Relaxed structures: Zr3Mn2Ga6

The amount of Ge in Zr3Mn2Ga6 was varied, by putting it in place of one Ga atom (9-fold site) in cells of 44 and 22 atoms. In each cell the atoms and the lattice relaxed.

Zr3Mn2Ga6 (Pmmn), spin-polarized, relaxed in PBEsol:
{"group": "Pmmn", "origin": 2, "cell": {"a": 5.337, "b": 8.647, "c": 7.626}, "sites": [["Ga", "2a", 0.25, 0.25, 0.6306], ["Ga", "2b", 0.25, 0.75, 0.5613], ["Ga", "4e", 0.25, 0.5643, 0.2377], ["Ga", "4f", 0.0094, 0.25, 0.9565], ["Mn", "4d", 0, 0, 0.5], ["Zr", "2a", 0.25, 0.25, 0.2791], ["Zr", "4e", 0.25, 0.5295, 0.8462]]}

Ge substituting for Ga (9-fold site) in Zr3Mn2Ga6 (Pmmn), 4.17% Ge, spin-polarized, relaxed in PBEsol:
44
Lattice="-5.3324 0.011 -7.6213 5.3324 0.011 -7.6213 5.3324 -8.6549 0.0124" pbc="T T T"
Zr 2.666 -4.311 -13.105
Ga -0.043 0.008 -12.424
Mn 4 -6.473 -11.423
Mn 6.663 -6.494 -11.434
Mn 1.33 -2.147 -11.429
Ga 2.666 -0.004 -10.952
Ga 2.666 -8.636 -10.948
Ga 2.666 -4.314 -10.429
Zr 5.335 -8.637 -9.739
Ga -0.002 -5.92 -9.429
Ga 5.335 -5.92 -9.429
Ga -0.003 -2.702 -9.427
Ga 5.336 -2.702 -9.427
Zr 2.666 -6.726 -8.766
Zr 7.999 -6.734 -8.788
Zr -2.666 -1.899 -8.792
Zr 2.666 -1.894 -8.785
Ga 1.378 -4.305 -7.958
Ga 3.954 -4.305 -7.958
Ga -1.383 -4.318 -7.943
Ga 6.716 -4.318 -7.943
Ga 6.615 -8.639 -7.277
Ga 9.382 -8.639 -7.277
Ga -4.048 -0.007 -7.29
Ga -1.284 -0.007 -7.29
Zr 0.017 -6.23 -6.445
Zr 5.316 -6.23 -6.445
Zr 0 -2.41 -6.438
Zr 5.332 -2.41 -6.438
Ge 2.666 -6.992 -5.8
Ga 7.999 -7.033 -5.803
Ga -2.666 -1.602 -5.8
Ga 2.666 -1.587 -5.802
Zr 2.666 -4.3 -5.503
Ga 0.043 -0.003 -4.803
Ga 0.003 -4.323 -4.269
Ga 5.329 -4.323 -4.269
Mn 4.002 -6.505 -3.813
Mn 6.665 -6.484 -3.802
Mn -1.33 -2.158 -3.808
Mn 1.336 -2.162 -3.803
Mn 3.996 -2.162 -3.803
Ga 2.666 -4.332 -2.82
Zr 5.329 -8.648 -2.118

Ge substituting for Ga (9-fold site) in Zr3Mn2Ga6 (Pmmn), 8.33% Ge, spin-polarized, relaxed in PBEsol:
22
Lattice="-5.3253 0 0 0 0.0213 -7.6236 0 -8.6606 0.0242" pbc="T T T"
Ga -4.042 0.008 -7.293
Ga -1.283 0.008 -7.293
Zr 0 -6.23 -6.443
Zr 0 -2.401 -6.43
Ge -2.663 -6.986 -5.794
Ga -2.663 -1.585 -5.793
Zr -2.663 -4.3 -5.496
Ga 0 -0.009 -4.798
Ga 0 -4.32 -4.266
Mn -3.998 -6.501 -3.807
Mn -1.327 -6.501 -3.807
Mn -3.994 -2.157 -3.802
Mn -1.332 -2.157 -3.802
Ga -2.663 -0.007 -3.322
Ga -2.663 -4.332 -2.815
Zr 0 -8.646 -2.107
Ga 0 -5.93 -1.806
Ga 0 -2.708 -1.802
Zr -2.663 -1.91 -1.163
Zr -2.663 -6.738 -1.139
Ga -3.95 -4.319 -0.326
Ga -1.375 -4.319 -0.326
